Relaxed structures: LaZn

In LaZn, a fraction x of the Zn atoms was replaced by Mg. Every composition used one cell of 8 atoms with 4 of these sites, and the atoms and the lattice relaxed.

La4MgZn3 (Im-3m), relaxed in r2SCAN:
{"group": "Im-3m", "cell": {"a": 7.606}, "sites": [["La", "8c", 0.25, 0.25, 0.25], ["Mg", "2a", 0, 0, 0], ["Zn", "6b", 0, 0, 0.5]]}

La2MgZn (P4/mmm), relaxed in PBE:
{"group": "P4/mmm", "cell": {"a": 5.453, "c": 3.869}, "sites": [["La", "2f", 0, 0.5, 0], ["Mg", "1d", 0.5, 0.5, 0.5], ["Zn", "1b", 0, 0, 0.5]]}

La2MgZn (P4/mmm), relaxed in r2SCAN:
{"group": "P4/mmm", "cell": {"a": 5.446, "c": 3.871}, "sites": [["La", "2f", 0, 0.5, 0], ["Mg", "1d", 0.5, 0.5, 0.5], ["Zn", "1b", 0, 0, 0.5]]}

LaMg (Pm-3m), relaxed in PBE:
{"group": "Pm-3m", "cell": {"a": 3.968}, "sites": [["La", "1a", 0, 0, 0], ["Mg", "1b", 0.5, 0.5, 0.5]]}
